Relaxed structures from a DFT study of Zr on B's site in BN (P63/mmc)

They can include metastable forms and reference structures, such as a clean host or a free molecule. Learned potentials proposed many of the starting structures, and made any amorphous part.

A periodic cell (B99N100Zr, charge +1), relaxed in r2SCAN+rVV10:
200
Lattice="12.5026 0 0 6.2513 10.8276 0 0 0 13.0573" pbc="T T T"
N 3.788 0.717 1.53
N 8.706 0.716 1.516
B 2.556 1.436 1.527
B 9.938 1.435 1.514
B 11.229 3.666 1.529
B 13.769 3.665 1.531
N 11.234 5.092 1.528
N 13.764 5.091 1.527
B 12.499 5.795 1.542
N 8.774 9.354 1.527
N 16.222 9.353 1.512
B 7.536 10.062 1.522
B 10.015 10.098 1.543
B 14.981 10.097 1.53
B 17.46 10.061 1.511
N 1.371 0.652 1.575
N 6.247 0.721 1.598
N 11.123 0.652 1.559
B 5.016 1.449 1.579
B 7.479 1.448 1.573
N 2.499 2.89 1.581
N 5.001 2.892 1.615
N 7.495 2.891 1.612
N 9.997 2.889 1.577
N 12.499 3.029 1.59
B 3.755 3.616 1.602
B 6.248 3.615 1.625
B 8.74 3.615 1.6
N 3.751 5.057 1.612
N 6.248 5.055 1.642
N 8.745 5.056 1.613
B 5 5.775 1.623
B 7.495 5.774 1.624
B 9.987 5.791 1.576
B 15.011 5.79 1.575
N 4.997 7.216 1.609
N 7.497 7.216 1.612
N 10 7.221 1.594
N 12.499 7.228 1.589
N 14.997 7.221 1.593
B 6.247 7.933 1.598
B 8.755 7.924 1.575
B 11.25 7.942 1.589
B 13.747 7.942 1.587
B 16.242 7.924 1.569
N 6.247 9.384 1.573
N 11.255 9.381 1.592
N 13.741 9.381 1.586
B 12.498 10.105 1.59
Zr 12.49 1.435 2.724
B 6.251 0.721 4.898
N 5.001 1.444 4.914
N 7.502 1.444 4.912
B 5.003 2.888 4.92
B 7.499 2.888 4.919
N 3.75 3.61 4.944
N 6.251 3.61 4.902
N 8.752 3.61 4.944
B 3.752 5.056 4.919
B 6.251 5.054 4.902
B 8.751 5.056 4.919
N 5 5.776 4.901
N 7.502 5.776 4.901
N 10.003 5.776 4.914
N 12.502 5.775 4.931
N 15.002 5.776 4.913
B 4.999 7.217 4.917
B 7.503 7.217 4.918
B 10.004 7.22 4.899
B 12.503 7.223 4.894
B 15.001 7.22 4.897
N 6.251 7.942 4.941
N 8.752 7.942 4.912
N 11.252 7.941 4.886
N 13.753 7.941 4.885
N 16.253 7.942 4.91
B 11.255 9.383 4.894
B 13.75 9.383 4.893
N 10.002 10.107 4.93
N 12.503 10.107 4.886
N 15.003 10.107 4.927
B 3.761 0.718 4.961
B 8.741 0.718 4.958
N 2.501 1.444 5.046
N 10.002 1.444 5.043
B 2.511 2.894 5.028
B 9.992 2.894 5.027
N 11.252 3.611 5.046
N 13.753 3.611 5.047
B 11.251 5.065 4.962
B 13.754 5.065 4.962
B 6.252 9.373 5.023
B 8.761 9.378 4.959
B 16.244 9.378 4.957
N 7.502 10.106 5.042
N 17.503 10.106 5.04
N 12.502 1.444 5.135
B 1.278 0.707 5.157
B 11.224 0.707 5.158
B 12.503 2.92 5.158
N 1.25 0.722 8.203
N 3.751 0.722 8.187
N 6.251 0.722 8.169
N 8.752 0.722 8.184
N 11.252 0.722 8.201
B 2.503 1.444 8.207
B 5.002 1.444 8.181
B 7.5 1.444 8.18
B 10 1.444 8.206
B 12.503 1.444 8.223
N 2.501 2.888 8.199
N 5.001 2.888 8.175
N 7.502 2.888 8.175
N 10.002 2.888 8.198
N 12.503 2.888 8.204
B 3.752 3.61 8.188
B 6.251 3.61 8.174
B 8.75 3.61 8.187
B 11.251 3.611 8.207
B 13.755 3.611 8.208
N 3.751 5.053 8.174
N 6.251 5.053 8.167
N 8.752 5.053 8.175
N 11.252 5.053 8.187
N 13.753 5.053 8.186
B 5.001 5.774 8.173
B 7.501 5.774 8.174
B 10.001 5.775 8.181
B 12.503 5.776 8.185
B 15.004 5.775 8.18
N 5.001 7.218 8.172
N 7.502 7.218 8.173
N 10.002 7.218 8.169
N 12.503 7.218 8.166
N 15.003 7.218 8.167
B 6.251 7.938 8.185
B 8.752 7.939 8.18
B 11.252 7.94 8.17
B 13.753 7.94 8.168
B 16.253 7.939 8.178
N 6.251 9.384 8.195
N 8.752 9.384 8.185
N 11.252 9.384 8.165
N 13.753 9.384 8.164
N 16.253 9.384 8.182
B 7.502 10.103 8.206
B 10.003 10.105 8.184
B 12.503 10.106 8.169
B 15.002 10.105 8.182
B 17.503 10.103 8.204
B 1.249 0.723 11.423
B 3.751 0.722 11.412
B 6.252 0.722 11.405
B 8.752 0.722 11.408
B 11.254 0.723 11.421
N 2.501 1.443 11.423
N 5.001 1.444 11.411
N 7.502 1.444 11.408
N 10.002 1.444 11.418
N 12.503 1.443 11.413
B 2.501 2.887 11.419
B 5.002 2.887 11.415
B 7.502 2.887 11.414
B 10.002 2.887 11.418
B 12.503 2.885 11.423
N 3.751 3.609 11.419
N 6.252 3.609 11.418
N 8.752 3.609 11.418
N 11.252 3.609 11.422
N 13.753 3.609 11.422
B 3.751 5.053 11.414
B 6.252 5.053 11.418
B 8.752 5.053 11.415
B 11.252 5.053 11.412
B 13.753 5.053 11.411
N 5.001 5.774 11.417
N 7.502 5.774 11.419
N 10.002 5.774 11.41
N 12.503 5.774 11.406
N 15.004 5.774 11.408
B 5.001 7.218 11.412
B 7.502 7.218 11.414
B 10.002 7.218 11.406
B 12.503 7.218 11.402
B 15.003 7.218 11.403
N 6.252 7.94 11.417
N 8.752 7.94 11.41
N 11.252 7.94 11.404
N 13.753 7.94 11.402
N 16.254 7.94 11.405
B 6.252 9.383 11.416
B 8.752 9.383 11.412
B 11.253 9.384 11.403
B 13.753 9.384 11.4
B 16.253 9.383 11.407
N 7.502 10.105 11.422
N 10.002 10.105 11.407
N 12.503 10.105 11.403
N 15.003 10.105 11.402
N 17.504 10.105 11.418

A periodic cell (B99N100Zr, charge -1, atomic moments summing to 1.2 μB), relaxed in r2SCAN+rVV10:
200
Lattice="12.5026 0 0 6.2513 10.8276 0 0 0 13.0573" pbc="T T T"
Zr 12.519 1.435 0.388
B 6.25 3.612 1.645
N 6.25 5.055 1.63
B 5 5.776 1.648
B 7.499 5.776 1.643
N 1.359 0.66 1.742
N 6.25 0.721 1.677
N 11.135 0.657 1.691
B 5.013 1.446 1.694
B 7.486 1.445 1.697
B 9.966 1.425 1.73
N 2.502 2.891 1.698
N 5.003 2.891 1.664
N 7.497 2.891 1.661
N 9.997 2.891 1.681
N 12.501 3.023 1.689
B 3.747 3.61 1.672
B 8.753 3.61 1.663
B 11.251 3.651 1.73
B 13.75 3.651 1.74
N 3.752 5.057 1.669
N 8.747 5.057 1.659
B 9.994 5.788 1.698
B 12.501 5.79 1.744
B 15.008 5.788 1.708
N 4.999 7.217 1.666
N 7.5 7.216 1.66
N 10.003 7.222 1.68
N 12.501 7.229 1.697
N 14.999 7.221 1.692
B 6.25 7.945 1.668
B 8.757 7.931 1.692
B 11.252 7.943 1.685
B 13.75 7.943 1.693
B 16.245 7.931 1.706
N 6.25 9.383 1.694
N 11.258 9.382 1.685
N 13.744 9.381 1.695
B 7.535 10.09 1.75
B 10.012 10.101 1.73
B 12.501 10.105 1.683
B 14.989 10.1 1.741
B 17.467 10.089 1.738
N 3.789 0.717 1.755
N 8.71 0.717 1.761
B 2.531 1.424 1.752
N 11.236 5.093 1.762
N 13.765 5.093 1.77
N 8.776 9.354 1.752
N 16.226 9.354 1.766
B 1.248 0.725 4.886
B 3.75 0.724 4.914
B 6.252 0.724 4.923
B 8.754 0.724 4.913
B 11.256 0.725 4.886
N 2.501 1.446 4.907
N 5.002 1.446 4.924
N 7.502 1.446 4.923
N 10.002 1.446 4.905
N 12.503 1.445 4.9
B 2.5 2.888 4.905
B 5.001 2.889 4.916
B 7.503 2.889 4.914
B 10.004 2.888 4.902
B 12.503 2.885 4.887
N 3.752 3.611 4.917
N 6.252 3.611 4.917
N 8.752 3.611 4.913
N 11.252 3.611 4.905
N 13.754 3.611 4.907
B 3.751 5.054 4.917
B 6.252 5.055 4.913
B 8.752 5.054 4.914
B 11.253 5.053 4.913
B 13.753 5.053 4.915
N 5.002 5.776 4.918
N 7.502 5.776 4.916
N 10.002 5.776 4.922
N 12.503 5.776 4.925
N 15.004 5.776 4.926
B 5.002 7.22 4.916
B 7.502 7.22 4.915
B 10.002 7.22 4.923
B 12.503 7.219 4.926
B 15.004 7.22 4.925
N 6.252 7.941 4.915
N 8.752 7.941 4.923
N 11.253 7.942 4.927
N 13.753 7.942 4.929
N 16.254 7.941 4.924
B 6.252 9.387 4.903
B 8.751 9.386 4.913
B 11.252 9.386 4.925
B 13.754 9.386 4.926
B 16.255 9.387 4.913
N 7.502 10.107 4.906
N 10.002 10.107 4.924
N 12.503 10.107 4.928
N 15.003 10.107 4.924
N 17.504 10.107 4.905
N 1.249 0.721 8.109
N 3.749 0.72 8.137
N 8.749 0.721 8.135
N 11.249 0.721 8.108
B 2.498 1.442 8.126
B 7.499 1.442 8.149
B 10 1.442 8.125
B 12.5 1.443 8.111
N 2.498 2.887 8.128
N 9.999 2.887 8.128
N 12.5 2.888 8.108
B 3.748 3.608 8.146
B 8.75 3.608 8.146
B 11.25 3.608 8.125
B 13.75 3.608 8.126
N 11.25 5.053 8.137
N 13.751 5.053 8.136
B 10.001 5.774 8.15
B 12.501 5.774 8.143
B 15 5.774 8.149
B 6.249 7.94 8.145
B 8.75 7.94 8.149
B 16.25 7.94 8.148
N 6.249 9.383 8.127
N 8.75 9.383 8.137
N 16.25 9.383 8.135
B 7.499 10.106 8.126
B 9.999 10.105 8.144
B 15 10.105 8.142
B 17.501 10.105 8.125
N 6.249 0.721 8.155
B 4.998 1.442 8.15
N 4.999 2.887 8.153
N 7.499 2.887 8.152
B 6.249 3.608 8.158
N 3.748 5.053 8.152
N 6.249 5.052 8.16
N 8.75 5.052 8.152
B 4.998 5.774 8.156
B 7.5 5.774 8.157
N 4.998 7.218 8.151
N 7.5 7.218 8.152
N 10 7.218 8.155
N 12.5 7.218 8.155
N 15 7.218 8.154
B 11.25 7.94 8.157
B 13.75 7.94 8.157
N 11.25 9.383 8.156
N 13.75 9.383 8.155
B 12.5 10.105 8.157
N 12.501 1.445 11.079
B 1.255 0.72 11.277
B 11.247 0.72 11.273
N 2.516 1.454 11.281
N 9.986 1.453 11.289
B 2.512 2.895 11.302
B 9.99 2.895 11.309
B 12.502 2.894 11.272
N 11.236 3.619 11.289
N 13.768 3.619 11.284
B 6.25 9.371 11.302
N 7.501 10.088 11.281
N 17.502 10.089 11.283
B 3.752 0.728 11.368
B 6.25 0.724 11.432
B 8.749 0.727 11.373
N 5.004 1.447 11.41
N 7.497 1.446 11.414
B 5.003 2.89 11.407
B 7.498 2.889 11.41
N 3.758 3.615 11.371
N 6.25 3.612 11.427
N 8.743 3.615 11.376
B 3.752 5.056 11.408
B 6.25 5.054 11.43
B 8.749 5.056 11.41
B 11.247 5.053 11.374
B 13.757 5.053 11.372
N 5.001 5.775 11.428
N 7.499 5.775 11.428
N 9.998 5.777 11.414
N 12.502 5.775 11.403
N 15.005 5.778 11.413
B 4.999 7.217 11.408
B 7.501 7.217 11.407
B 10.001 7.219 11.432
B 12.502 7.217 11.441
B 15.003 7.219 11.433
N 6.25 7.932 11.371
N 8.751 7.937 11.41
N 11.251 7.941 11.445
N 13.752 7.941 11.446
N 16.252 7.938 11.412
B 8.748 9.381 11.368
B 11.249 9.386 11.439
B 13.754 9.386 11.441
B 16.255 9.382 11.371
N 10 10.107 11.399
N 12.501 10.107 11.445
N 15.002 10.107 11.402

A periodic cell (B99N100Zr, charge -2, atomic moments summing to 0.6 μB), relaxed in r2SCAN+rVV10:
200
Lattice="12.5026 0 0 6.2513 10.8276 0 0 0 13.0573" pbc="T T T"
Zr 12.533 1.426 0.431
B 6.247 3.609 1.636
N 6.247 5.053 1.621
B 4.997 5.776 1.635
B 7.497 5.776 1.629
N 7.498 7.216 1.646
N 6.251 0.72 1.653
N 8.715 0.718 1.749
B 5.011 1.442 1.68
B 7.492 1.443 1.677
N 2.498 2.888 1.73
N 5 2.888 1.659
N 7.495 2.89 1.654
N 9.995 2.892 1.718
B 3.74 3.605 1.675
B 8.754 3.606 1.666
N 3.749 5.055 1.662
N 8.744 5.057 1.651
B 9.991 5.789 1.684
B 12.499 5.791 1.734
B 15.006 5.789 1.694
N 4.998 7.217 1.651
N 10.001 7.222 1.656
N 12.501 7.231 1.677
N 15 7.224 1.667
B 8.755 7.931 1.671
B 11.251 7.942 1.66
B 13.751 7.944 1.666
B 16.246 7.937 1.68
B 6.248 7.95 1.663
N 6.249 9.382 1.731
N 8.777 9.352 1.74
N 11.259 9.38 1.661
N 13.745 9.382 1.667
N 16.229 9.359 1.75
B 10.011 10.099 1.715
B 12.502 10.106 1.655
B 14.994 10.104 1.718
N 3.788 0.714 1.751
B 2.521 1.416 1.797
B 9.986 1.418 1.788
N 12.493 3.024 1.756
B 13.74 3.647 1.772
B 11.25 3.651 1.765
N 11.232 5.098 1.763
N 13.764 5.095 1.77
B 7.535 10.092 1.797
B 17.47 10.11 1.795
N 1.354 0.655 1.858
N 11.161 0.673 1.87
B 1.249 0.725 4.883
B 3.751 0.724 4.914
B 6.254 0.723 4.92
B 8.757 0.724 4.915
B 11.259 0.725 4.877
N 2.504 1.445 4.912
N 5.004 1.445 4.923
N 7.504 1.445 4.923
N 10.004 1.445 4.913
N 12.505 1.444 4.907
B 2.502 2.887 4.908
B 5.003 2.888 4.916
B 7.505 2.888 4.916
B 10.006 2.886 4.907
B 12.505 2.883 4.886
N 3.754 3.61 4.919
N 6.254 3.61 4.918
N 8.754 3.61 4.918
N 11.254 3.61 4.909
N 13.756 3.61 4.91
B 3.753 5.053 4.916
B 6.254 5.053 4.913
B 8.755 5.053 4.915
B 11.255 5.051 4.912
B 13.755 5.051 4.913
N 5.004 5.775 4.917
N 7.504 5.775 4.916
N 10.004 5.775 4.921
N 12.505 5.775 4.921
N 15.006 5.775 4.923
B 5.004 7.219 4.916
B 7.503 7.219 4.915
B 10.004 7.218 4.918
B 12.505 7.218 4.918
B 15.007 7.219 4.92
N 6.254 7.94 4.918
N 8.754 7.94 4.921
N 11.254 7.941 4.919
N 13.756 7.941 4.921
N 16.256 7.94 4.923
B 6.253 9.387 4.908
B 8.752 9.386 4.913
B 11.254 9.385 4.917
B 13.757 9.385 4.918
B 16.259 9.386 4.915
N 7.504 10.105 4.911
N 10.004 10.106 4.921
N 12.505 10.106 4.921
N 15.006 10.106 4.922
N 17.506 10.105 4.912
N 1.248 0.719 8.136
N 3.748 0.719 8.137
N 6.248 0.719 8.149
N 8.748 0.719 8.149
N 11.249 0.72 8.148
B 2.495 1.44 8.145
B 4.997 1.44 8.148
N 2.498 2.885 8.137
N 4.999 2.885 8.149
N 10 2.886 8.149
N 12.5 2.886 8.136
B 3.746 3.606 8.148
B 13.748 3.606 8.143
N 3.748 5.051 8.148
N 11.25 5.051 8.141
N 13.75 5.052 8.139
B 12.499 5.772 8.146
B 14.999 5.773 8.149
N 4.998 7.216 8.15
N 7.499 7.216 8.148
N 10 7.216 8.148
N 12.5 7.217 8.148
N 15 7.216 8.148
B 8.75 7.939 8.148
N 6.249 9.382 8.146
N 8.751 9.381 8.138
N 11.25 9.381 8.147
N 13.749 9.381 8.149
N 16.25 9.381 8.146
B 7.498 10.105 8.149
B 9.999 10.104 8.143
B 7.5 1.44 8.155
B 10.001 1.44 8.167
B 12.498 1.44 8.156
N 7.499 2.885 8.153
B 6.249 3.606 8.156
B 8.752 3.606 8.156
B 11.251 3.605 8.151
N 6.249 5.051 8.155
N 8.749 5.051 8.15
B 4.998 5.773 8.155
B 7.5 5.773 8.155
B 10.001 5.772 8.15
B 6.248 7.941 8.152
B 11.25 7.938 8.151
B 13.75 7.939 8.152
B 16.25 7.94 8.153
B 12.5 10.103 8.152
B 15.001 10.104 8.152
B 17.501 10.106 8.164
N 12.505 1.446 11.132
B 1.252 0.73 11.319
N 2.524 1.457 11.283
N 9.979 1.456 11.324
B 2.517 2.896 11.304
B 9.991 2.882 11.325
B 12.511 2.881 11.313
N 11.241 3.617 11.321
N 13.775 3.621 11.294
N 6.254 7.927 11.341
B 6.242 9.374 11.303
N 7.503 10.088 11.298
N 17.503 10.076 11.306
B 3.754 0.731 11.359
B 6.255 0.726 11.408
B 8.759 0.734 11.364
N 5.007 1.449 11.394
N 7.496 1.449 11.381
B 5.007 2.891 11.395
B 7.501 2.889 11.388
N 3.764 3.617 11.365
N 6.253 3.613 11.412
N 8.743 3.617 11.356
B 11.251 5.045 11.38
B 3.757 5.056 11.397
B 6.254 5.054 11.414
B 8.752 5.054 11.393
B 13.761 5.051 11.369
N 5.005 5.774 11.41
N 7.503 5.775 11.408
N 10.001 5.778 11.402
N 12.505 5.774 11.398
N 15.01 5.777 11.399
B 5.003 7.216 11.38
B 7.503 7.217 11.385
B 10.003 7.219 11.416
B 12.506 7.216 11.427
B 15.008 7.219 11.408
N 8.754 7.937 11.392
N 11.254 7.941 11.43
N 13.754 7.941 11.426
N 16.254 7.931 11.375
B 8.744 9.385 11.364
B 11.252 9.389 11.423
B 13.762 9.39 11.425
B 16.268 9.383 11.354
N 10.003 10.109 11.388
N 12.503 10.108 11.425
N 15.004 10.106 11.396
B 11.265 0.724 11.553

A periodic cell (B99N100Zr, atomic moments summing to 0.6 μB), relaxed in r2SCAN+rVV10:
200
Lattice="12.5026 0 0 6.2513 10.8276 0 0 0 13.0573" pbc="T T T"
Zr 12.594 1.411 0.444
N 12.49 3.037 1.581
N 6.248 5.053 1.641
N 6.253 0.719 1.694
N 11.149 0.668 1.664
B 5.017 1.443 1.72
B 7.49 1.445 1.706
B 9.968 1.43 1.707
N 2.497 2.885 1.718
N 5.001 2.888 1.683
N 7.496 2.89 1.666
N 9.995 2.893 1.652
B 3.749 3.608 1.694
B 6.249 3.611 1.659
B 8.746 3.611 1.661
B 11.231 3.662 1.681
B 13.754 3.654 1.719
N 3.751 5.053 1.683
N 8.746 5.056 1.663
N 11.235 5.094 1.747
B 5 5.773 1.662
B 7.497 5.773 1.655
B 9.99 5.789 1.703
B 12.501 5.792 1.744
B 15.01 5.788 1.726
N 5 7.215 1.679
N 7.5 7.214 1.677
N 10.005 7.22 1.694
N 12.504 7.228 1.71
N 15.003 7.221 1.715
B 6.25 7.938 1.685
B 8.759 7.922 1.716
B 11.255 7.941 1.704
B 13.753 7.943 1.714
B 16.248 7.932 1.725
N 6.253 9.381 1.712
N 11.261 9.38 1.708
N 13.748 9.381 1.712
B 12.505 10.104 1.705
B 17.471 10.091 1.742
N 1.366 0.641 1.8
N 3.791 0.713 1.789
N 8.718 0.718 1.759
B 2.542 1.423 1.801
N 13.764 5.089 1.768
N 8.782 9.346 1.785
N 16.233 9.36 1.775
B 7.541 10.063 1.8
B 10.018 10.095 1.767
B 14.993 10.101 1.751
B 1.249 0.723 4.906
B 3.751 0.722 4.933
B 6.253 0.722 4.936
B 8.754 0.722 4.92
B 11.255 0.723 4.898
N 2.502 1.443 4.922
N 5.002 1.443 4.938
N 7.502 1.444 4.929
N 10.003 1.443 4.908
N 12.504 1.443 4.911
B 2.501 2.887 4.918
B 5.002 2.887 4.929
B 7.503 2.887 4.921
B 10.004 2.886 4.904
B 12.503 2.884 4.899
N 3.752 3.609 4.927
N 6.252 3.609 4.925
N 8.752 3.609 4.914
N 11.253 3.609 4.903
N 13.754 3.609 4.912
B 3.752 5.052 4.927
B 6.252 5.052 4.923
B 8.753 5.052 4.919
B 11.253 5.051 4.916
B 13.754 5.052 4.921
N 5.002 5.774 4.927
N 7.502 5.774 4.924
N 10.003 5.774 4.926
N 12.504 5.774 4.929
N 15.004 5.774 4.932
B 5.002 7.218 4.927
B 7.502 7.218 4.928
B 10.003 7.217 4.935
B 12.504 7.218 4.936
B 15.004 7.218 4.935
N 6.252 7.939 4.926
N 8.753 7.939 4.937
N 11.253 7.939 4.94
N 13.754 7.94 4.939
N 16.254 7.939 4.933
B 6.252 9.384 4.918
B 8.752 9.383 4.933
B 11.253 9.383 4.942
B 13.754 9.384 4.938
B 16.255 9.384 4.924
N 7.502 10.105 4.922
N 10.003 10.105 4.942
N 12.503 10.105 4.941
N 15.004 10.105 4.932
N 17.505 10.105 4.915
N 1.246 0.721 8.111
N 3.748 0.721 8.138
N 8.746 0.721 8.147
N 11.247 0.721 8.109
B 2.498 1.443 8.115
B 9.996 1.442 8.126
B 12.495 1.442 8.097
N 2.496 2.887 8.124
N 9.996 2.887 8.127
N 12.497 2.888 8.103
B 3.747 3.609 8.146
B 8.746 3.608 8.149
B 11.244 3.61 8.112
B 13.748 3.61 8.113
N 11.247 5.053 8.136
N 13.748 5.053 8.137
B 12.497 5.774 8.144
B 6.246 7.938 8.149
N 6.246 9.382 8.129
N 8.747 9.383 8.139
N 16.247 9.383 8.145
B 7.496 10.103 8.119
B 9.998 10.104 8.147
B 17.497 10.104 8.127
N 6.247 0.721 8.169
B 4.998 1.443 8.155
B 7.497 1.443 8.159
N 4.996 2.887 8.161
N 7.496 2.887 8.162
B 6.246 3.609 8.166
N 3.746 5.053 8.158
N 6.247 5.052 8.17
N 8.747 5.052 8.158
B 4.997 5.774 8.164
B 7.497 5.774 8.164
B 9.996 5.774 8.153
B 14.999 5.775 8.152
N 4.996 7.218 8.16
N 7.497 7.217 8.159
N 9.997 7.218 8.165
N 12.498 7.217 8.167
N 14.998 7.218 8.164
B 8.747 7.939 8.154
B 11.248 7.939 8.167
B 13.748 7.94 8.168
B 16.248 7.94 8.156
N 11.248 9.383 8.17
N 13.747 9.383 8.171
B 12.498 10.104 8.17
B 14.997 10.105 8.153
B 1.274 0.714 11.124
N 12.513 1.451 11.111
B 12.506 2.913 11.148
N 2.504 1.446 11.266
N 9.992 1.45 11.33
B 2.511 2.896 11.295
B 9.99 2.887 11.32
N 11.251 3.611 11.274
N 13.758 3.613 11.267
B 6.242 9.371 11.306
N 7.501 10.107 11.272
N 17.503 10.088 11.306
B 3.76 0.719 11.376
B 8.75 0.724 11.403
B 11.249 0.716 11.352
N 5 1.444 11.434
N 7.499 1.445 11.438
B 5.003 2.888 11.429
B 7.499 2.887 11.43
N 3.751 3.61 11.396
N 6.25 3.609 11.448
N 8.749 3.612 11.393
B 3.752 5.055 11.429
B 6.251 5.053 11.447
B 8.751 5.054 11.423
B 11.251 5.057 11.376
B 13.754 5.062 11.377
N 5 5.773 11.448
N 7.501 5.775 11.443
N 10.002 5.775 11.431
N 12.502 5.774 11.411
N 15.002 5.774 11.435
B 4.999 7.216 11.426
B 7.502 7.216 11.421
N 6.252 7.936 11.386
N 8.751 7.942 11.429
N 16.252 7.936 11.433
B 8.755 9.381 11.375
B 16.253 9.379 11.393
N 10.001 10.107 11.409
N 15.004 10.106 11.435
B 6.253 0.721 11.456
B 10.003 7.219 11.452
B 12.503 7.22 11.459
B 15.002 7.219 11.455
N 11.252 7.941 11.467
N 13.752 7.94 11.469
B 11.255 9.383 11.459
B 13.755 9.386 11.467
N 12.502 10.106 11.471

A periodic cell (B47N48Zr, charge -2, atomic moments summing to 0.6 μB), relaxed in r2SCAN+rVV10:
96
Lattice="3.7508 -6.4965 6.5286 -7.5016 0 6.5286 -5.001 -8.662 0" pbc="T T T"
B -3.784 -5.017 1.348
N -2.542 -5.813 1.484
N -0.011 -1.439 1.511
B -1.307 -0.759 1.489
B -1.29 -5.081 1.648
N -3.767 -3.593 1.576
B -2.524 -2.905 1.638
B -0.017 -2.884 1.646
N -2.544 -1.48 1.624
N -1.269 -3.629 1.669
Zr -4.896 -7.194 2.475
B -3.71 -7.952 4.53
B -5.009 -5.747 4.699
N -5.015 -7.213 4.768
N -6.275 -5.024 4.848
B -3.759 -12.254 4.929
N -5.014 -11.534 4.945
N -2.511 -11.54 4.904
B -4.998 -10.09 4.925
B -2.517 -10.099 4.882
N -6.264 -9.366 4.933
N -3.758 -9.395 4.877
N -1.26 -9.366 4.877
B -6.267 -7.922 4.891
B -1.259 -7.912 4.913
N -7.515 -7.193 4.914
N -2.484 -7.186 4.893
B -2.501 -5.758 4.927
B -7.517 -5.743 4.883
N -3.746 -5.023 4.866
N 1.243 -5.032 4.939
B -6.27 -3.587 4.869
B -3.762 -3.59 4.901
N -5.016 -2.867 4.884
B -7.52 -10.078 4.967
N -8.769 -9.359 5.019
B -8.78 -7.905 5.02
N -0.002 -7.193 4.954
B -0.002 -5.749 4.951
N -1.252 -5.026 4.965
B -1.262 -3.586 4.958
N -2.513 -2.861 4.956
B -5.032 -1.418 5.004
N -10.004 -7.185 5.13
N -6.267 -0.717 5.12
N -11.124 -8.027 7.295
N -1.268 -12.131 7.642
N -2.64 -14.521 7.932
B -2.511 -11.518 7.9
B -11.225 -9.366 7.91
B -9.997 -7.285 7.873
B -3.809 -13.745 8.011
N -3.767 -12.283 8.034
N -2.535 -10.082 8.078
B -1.275 -9.382 8.129
N -8.744 -7.967 8.14
N -0.061 -5.791 8.133
N -6.267 -12.286 8.225
B -5.01 -11.565 8.161
N -10.001 -10.126 8.156
N -7.506 -10.128 8.247
N -5.018 -10.118 8.194
B -8.754 -9.408 8.175
B -6.263 -9.4 8.236
B -3.776 -9.38 8.168
N -6.266 -7.955 8.249
N -3.779 -7.941 8.237
N -1.284 -7.945 8.209
B -7.518 -7.238 8.222
B -2.53 -7.223 8.231
B -0.034 -7.234 8.167
N -7.53 -5.79 8.226
B -6.281 -5.061 8.249
B -1.291 -5.067 8.21
N -6.273 -3.618 8.228
B -5.017 -2.895 8.236
B -7.515 -11.568 8.259
B -5.024 -7.225 8.254
N -5.032 -5.783 8.264
N -2.538 -5.783 8.251
B -3.781 -5.063 8.274
N -3.769 -3.622 8.273
N -5.016 -11.525 11.411
B -7.518 -10.091 11.423
B -5.015 -10.083 11.405
N -6.264 -9.361 11.425
N -3.767 -9.36 11.41
B -6.268 -12.262 11.509
N -7.514 -11.531 11.47
B -6.255 -7.914 11.472
B -3.751 -7.912 11.524
N -5.01 -7.197 11.523
B -8.765 -12.275 11.562
B -4.993 -5.743 11.57
N -8.769 -13.696 11.674
B -7.516 -14.419 12.116

A periodic cell (B47N48Zr, charge +1), relaxed in r2SCAN+rVV10:
96
Lattice="3.7508 -6.4965 6.5286 -7.5016 0 6.5286 -5.001 -8.662 0" pbc="T T T"
B -3.709 -9.429 1.746
N -6.374 -8.001 1.697
N -3.626 -8.011 1.725
N -2.501 -5.776 1.714
N -5.009 -5.637 1.734
B -1.245 -5.051 1.669
N -1.25 -3.608 1.677
B -2.501 -2.885 1.744
B 0.001 -2.891 1.658
N 0.001 -1.441 1.694
B -1.284 -0.755 1.748
B -2.439 -7.231 1.761
B -3.738 -5.004 1.778
N -3.747 -3.578 1.782
N -2.524 -1.459 1.763
B -3.762 -12.266 4.806
N -2.501 -11.549 4.791
N 1.249 -5.053 4.782
N -5 -11.55 4.889
B -7.498 -10.108 4.935
B -5.001 -10.104 4.916
B -2.503 -10.095 4.875
N -8.752 -9.385 4.909
N -6.25 -9.385 4.934
N -3.75 -9.384 4.918
N -1.25 -9.384 4.902
B -8.741 -7.946 4.876
B -6.247 -7.94 4.933
B -3.754 -7.937 4.936
B -1.255 -7.938 4.922
N -7.502 -7.219 4.914
N -2.5 -7.219 4.938
N 0 -7.218 4.896
B -7.499 -5.777 4.909
B -5.001 -5.778 4.94
B -2.503 -5.776 4.941
B -0.011 -5.778 4.869
N -6.253 -5.053 4.928
N -3.751 -5.053 4.946
N -1.25 -5.054 4.92
B -6.25 -3.612 4.914
B -3.749 -3.612 4.944
B -1.252 -3.611 4.92
N -5.001 -2.887 4.928
N -2.499 -2.888 4.945
B -4.992 -1.451 4.881
N -5.001 -7.218 4.951
Zr -1.228 -13.704 7.095
B -7.5 -11.55 8.143
N -6.239 -7.939 8.149
B -5.002 -7.21 8.127
N -5.008 -5.77 8.124
N -2.517 -5.773 8.148
B -3.759 -5.056 8.118
B -6.256 -5.05 8.132
N -3.746 -3.619 8.142
N -6.255 -12.269 8.155
N -3.757 -12.265 8.222
B -5.01 -11.541 8.178
N -7.491 -10.111 8.165
N -5.004 -10.101 8.167
B -8.732 -9.394 8.23
B -6.248 -9.382 8.154
B -3.767 -9.36 8.198
N -3.759 -7.925 8.152
N -1.264 -7.931 8.22
B -7.476 -7.217 8.188
B -2.51 -7.213 8.165
N -7.5 -5.773 8.16
B -1.276 -5.048 8.181
N -6.252 -3.61 8.15
B -4.991 -2.907 8.173
B -3.812 -13.719 8.268
B -2.525 -11.491 8.29
N -9.972 -10.141 8.255
N -2.523 -10.063 8.283
B -1.258 -9.366 8.276
N -8.705 -7.948 8.267
B -0.019 -7.219 8.26
N -0.046 -5.775 8.26
B -7.474 -14.454 11.204
N -8.752 -13.715 11.216
B -8.754 -12.24 11.202
B -5.029 -5.79 11.2
N -6.251 -13.716 11.322
B -6.243 -12.266 11.336
N -7.503 -11.549 11.317
B -3.751 -7.951 11.333
N -5.002 -7.219 11.309
N -2.5 -7.219 11.319
N -5.003 -11.549 11.409
B -7.504 -10.096 11.395
B -5.003 -10.106 11.414
N -6.253 -9.383 11.419
N -3.752 -9.383 11.413
B -6.261 -7.944 11.39
